Crystal record: TiNbMoSi6 (P2)

The starting structure is that of TiMo2Si6 (C222), with 1/2 of the Mo replaced by Nb in one ordered arrangement.

Structure relaxed by PBEsol in the program VASP. Relaxed separately: the machine-learned potential PET-OMAD-S.

Computing times, on virtual CPUs of a shared server
Method | k-points | One run
PBEsol (VASP) | 7×5×7 | not given
r2SCAN (GPAW) | 7×5×7 | 3.7 min on 6 CPUs
PET-OMAD-S | n/a | under 1 s on 1 CPU
One run is the wall time to compute the 9-atom cell from scratch, at fixed geometry with those k-points, plus any analysis of its bands, orbitals and charges, which differs between methods.

The density of states is a broadened average over interpolated bands, and can be 20% or more from the value at the Fermi level itself.

Property | Method and value
Formation energy (eV/atom) | PBEsol gives −0.642, PET-OMAD-S gives −0.631
Volume per atom (Å³) | PBEsol gives 13.80, PET-OMAD-S gives 13.79
Bulk modulus (GPa) | PET-OMAD-S gives 164
Density of states at E_F (states/eV per atom) | PBEsol gives 0.34

It has no band gap in PBEsol, and the states at the Fermi level are mainly Ti d, Mo d and Nb d.

At 0 K, PET-OMAD-S finds no imaginary vibration in a supercell of 72 atoms.

The crystal is monoclinic (P2). Its primitive cell in fractional coordinates:
a, b, c = 4.692, 6.493, 4.697 Å; α, β, γ = 90°, 119.78°, 90°
Si 0.3128 0.4967 0.1553
Si 0.8379 0.8339 0.1611
Si 0.8378 0.1691 0.6725
Si 0.6872 0.4967 0.8447
Si 0.1621 0.8339 0.8389
Si 0.1622 0.1691 0.3275
Ti 0 0.5015 0.5
Nb 0.5 0.8313 0.5
Mo 0.5 0.1678 0